Relaxed structures: MgCdSTe

In MgCdSTe, every Cd atom was replaced by Ca, Mn, Cu or Sn. Each began in the structure of MgCdSTe, and the atoms and the lattice relaxed within its symmetry.

MgCdSTe (Amm2), unstable to distortion according to a learned potential, relaxed in PBEsol (VASP):
{"group": "Amm2", "cell": {"a": 5.598, "b": 5.645, "c": 5.921}, "sites": [["Cd", "2a", 0, 0, 0.2763], ["Mg", "2b", 0.5, 0, 0.6809], ["S", "2b", 0.5, 0, 0.261], ["Te", "2a", 0, 0, 0.7818]]}

MgCdSTe (Amm2), unstable to distortion according to a learned potential, relaxed in MS-B86bl (VASP):
{"group": "Amm2", "cell": {"a": 5.661, "b": 5.676, "c": 6.095}, "sites": [["Cd", "2a", 0, 0, 0.2697], ["Mg", "2b", 0.5, 0, 0.6767], ["S", "2b", 0.5, 0, 0.2709], ["Te", "2a", 0, 0, 0.7827]]}

MgCdSTe (Amm2), unstable to distortion according to a learned potential, relaxed in r2SCAN (GPAW) (doubtful: it relaxed to a cell whose proportions differ from the given one's by over 8%):
{"group": "Amm2", "cell": {"a": 5.452, "b": 5.63, "c": 6.519}, "sites": [["Cd", "2a", 0, 0, 0.2359], ["Mg", "2b", 0.5, 0, 0.6709], ["S", "2b", 0.5, 0, 0.2937], ["Te", "2a", 0, 0, 0.7995]]}

MgCaSTe (Amm2), unstable to distortion according to a learned potential, relaxed in MS-B86bl (VASP):
{"group": "Amm2", "cell": {"a": 5.577, "b": 6.165, "c": 6.493}, "sites": [["Ca", "2a", 0, 0, 0.2716], ["Mg", "2b", 0.5, 0, 0.6631], ["S", "2b", 0.5, 0, 0.2872], ["Te", "2a", 0, 0, 0.7781]]}

MgCaSTe (Amm2), unstable to distortion according to a learned potential, relaxed in r2SCAN (GPAW):
{"group": "Amm2", "cell": {"a": 5.547, "b": 6.079, "c": 6.376}, "sites": [["Ca", "2a", 0, 0, 0.2714], ["Mg", "2b", 0.5, 0, 0.6671], ["S", "2b", 0.5, 0, 0.2842], ["Te", "2a", 0, 0, 0.7773]]}

MgMnSTe (P4/mmm), spin-polarized, not the ground state, unstable to distortion according to a learned potential, relaxed in PBEsol (VASP):
{"group": "P4/mmm", "cell": {"a": 3.826, "c": 5.618}, "sites": [["Mg", "1d", 0.5, 0.5, 0.5], ["Mn", "1a", 0, 0, 0], ["S", "1b", 0, 0, 0.5], ["Te", "1c", 0.5, 0.5, 0]]}

MgMnSTe (P4/mmm), spin-polarized, not the ground state, unstable to distortion according to a learned potential, relaxed in MS-B86bl (VASP):
{"group": "P4/mmm", "cell": {"a": 3.92, "c": 5.711}, "sites": [["Mg", "1d", 0.5, 0.5, 0.5], ["Mn", "1a", 0, 0, 0], ["S", "1b", 0, 0, 0.5], ["Te", "1c", 0.5, 0.5, 0]]}

MgMnSTe (P4/mmm), spin-polarized, not the ground state, unstable to distortion according to a learned potential, relaxed in r2SCAN (GPAW):
{"group": "P4/mmm", "cell": {"a": 3.931, "c": 5.661}, "sites": [["Mg", "1d", 0.5, 0.5, 0.5], ["Mn", "1a", 0, 0, 0], ["S", "1b", 0, 0, 0.5], ["Te", "1c", 0.5, 0.5, 0]]}

MgCuSTe (P4/mmm), unstable to distortion according to a learned potential, relaxed in PBEsol (VASP):
{"group": "P4/mmm", "cell": {"a": 3.699, "c": 5.666}, "sites": [["Cu", "1a", 0, 0, 0], ["Mg", "1d", 0.5, 0.5, 0.5], ["S", "1b", 0, 0, 0.5], ["Te", "1c", 0.5, 0.5, 0]]}

MgCuSTe (P4/mmm), unstable to distortion according to a learned potential, relaxed in MS-B86bl (VASP):
{"group": "P4/mmm", "cell": {"a": 3.714, "c": 5.798}, "sites": [["Cu", "1a", 0, 0, 0], ["Mg", "1d", 0.5, 0.5, 0.5], ["S", "1b", 0, 0, 0.5], ["Te", "1c", 0.5, 0.5, 0]]}

MgCuSTe (P4/mmm), unstable to distortion according to a learned potential, relaxed in r2SCAN (GPAW):
{"group": "P4/mmm", "cell": {"a": 3.723, "c": 5.77}, "sites": [["Cu", "1a", 0, 0, 0], ["Mg", "1d", 0.5, 0.5, 0.5], ["S", "1b", 0, 0, 0.5], ["Te", "1c", 0.5, 0.5, 0]]}

MgSnSTe (Amm2), unstable to distortion according to a learned potential, relaxed in MS-B86bl (VASP):
{"group": "Amm2", "cell": {"a": 5.673, "b": 6.043, "c": 6.271}, "sites": [["Mg", "2b", 0.5, 0, 0.67], ["S", "2b", 0.5, 0, 0.2774], ["Sn", "2a", 0, 0, 0.2699], ["Te", "2a", 0, 0, 0.7826]]}

MgSnSTe (Amm2), unstable to distortion according to a learned potential, relaxed in r2SCAN (GPAW):
{"group": "Amm2", "cell": {"a": 5.644, "b": 6.042, "c": 6.267}, "sites": [["Mg", "2b", 0.5, 0, 0.6714], ["S", "2b", 0.5, 0, 0.2794], ["Sn", "2a", 0, 0, 0.2679], ["Te", "2a", 0, 0, 0.7813]]}

MgCaSTe (Amm2), held on the lattice of MgCdSTe, relaxed in PBEsol (VASP):
{"group": "Amm2", "cell": {"a": 5.598, "b": 5.645, "c": 5.922}, "sites": [["Ca", "2a", 0, 0, 0.2719], ["Mg", "2b", 0.5, 0, 0.6877], ["S", "2b", 0.5, 0, 0.2661], ["Te", "2a", 0, 0, 0.7744]]}

MgCaSTe (Amm2), held on the lattice of MgCdSTe, relaxed in MS-B86bl (VASP):
{"group": "Amm2", "cell": {"a": 5.658, "b": 5.676, "c": 6.099}, "sites": [["Ca", "2a", 0, 0, 0.2713], ["Mg", "2b", 0.5, 0, 0.6809], ["S", "2b", 0.5, 0, 0.2738], ["Te", "2a", 0, 0, 0.7741]]}

MgCaSTe (Amm2), held on the lattice of MgCdSTe, relaxed in r2SCAN (GPAW) (doubtful: it relaxed to a cell whose proportions differ from the given one's by over 8%):
{"group": "Amm2", "cell": {"a": 5.452, "b": 5.63, "c": 6.52}, "sites": [["Ca", "2a", 0, 0, 0.267], ["Mg", "2b", 0.5, 0, 0.6649], ["S", "2b", 0.5, 0, 0.2861], ["Te", "2a", 0, 0, 0.782]]}
